Computed properties of Mg2CdZnSe3S (Cm)

Mg2CdZnSe3S was derived from Mg2CdZnSe4 (I-42m) by replacing 25% of the Se by S in an ordered pattern.

The geometry is from r2SCAN (our DFT code, 500 eV cutoff) under symmetry constraints. Single-point runs followed with the hybrid HSE06 (our DFT code). Values from PBEsol (our DFT code) follow a separate relaxation.

Computing times, on virtual CPUs of a shared Intel Xeon server
Method | k-points | One run
r2SCAN (our DFT code) | 6×6×6 | 3 min on 2 CPUs
PBEsol (our DFT code) | 6×6×6 | 3.2 min on 1 CPU
r2SCAN+D3(BJ) (our DFT code) | 6×6×6 | 2.8 min on 1 CPU
HSE06 (our DFT code) | 3×3×3 | 2.6 min on 1 CPU
DD-r2SCANH (VASP) | 3×3×3 | not given
One run is the wall time to compute the 8-atom cell from scratch, at fixed geometry with those k-points, plus any analysis of its bands, orbitals and charges, which differs between methods. One run of DD-r2SCANH (VASP) leaves out the run for its permittivity.

The formation energy's elemental references include the S8 molecule.

data_Mg2CdZnSe3S
_symmetry_space_group_name_H-M 'Cm'
_symmetry_Int_Tables_number 8
_cell_length_a 8.299
_cell_length_b 8.317
_cell_length_c 7.114
_cell_angle_alpha 90
_cell_angle_beta 125.37
_cell_angle_gamma 90
loop_
_atom_site_label
_atom_site_fract_x
_atom_site_fract_y
_atom_site_fract_z
Mg1 0.4975 0.2417 0.4929
Zn1 0.4962 0 0.0075
S1 0.3887 0 0.2494
Se1 0.3751 0.2355 0.7511
Se2 0.8608 0 0.2509
Cd1 0.009 0 0.0041

Property | r2SCAN | HSE06 | PBEsol
Band gap (eV) | 2.36 | 2.81 | 1.72
Formation energy (eV/atom) | −1.164 | n/a | −0.947
Volume per atom (Å³) | 25.03 | n/a | 24.68
Mean static permittivity | 8.0 | n/a | 8.6
Bulk modulus (GPa) | n/a | n/a | 55
Harmonic-mean electron mass (m_e) | 0.184 | n/a | n/a

In r2SCAN the gap is direct; the valence edge is mainly Se p.

At 0 K, r2SCAN finds no imaginary vibration at the zone centre. Its r2SCAN energy of mixing from Mg2CdZnSe4 and Mg2CdZnS4 in the I-42m structure is +3 meV/atom.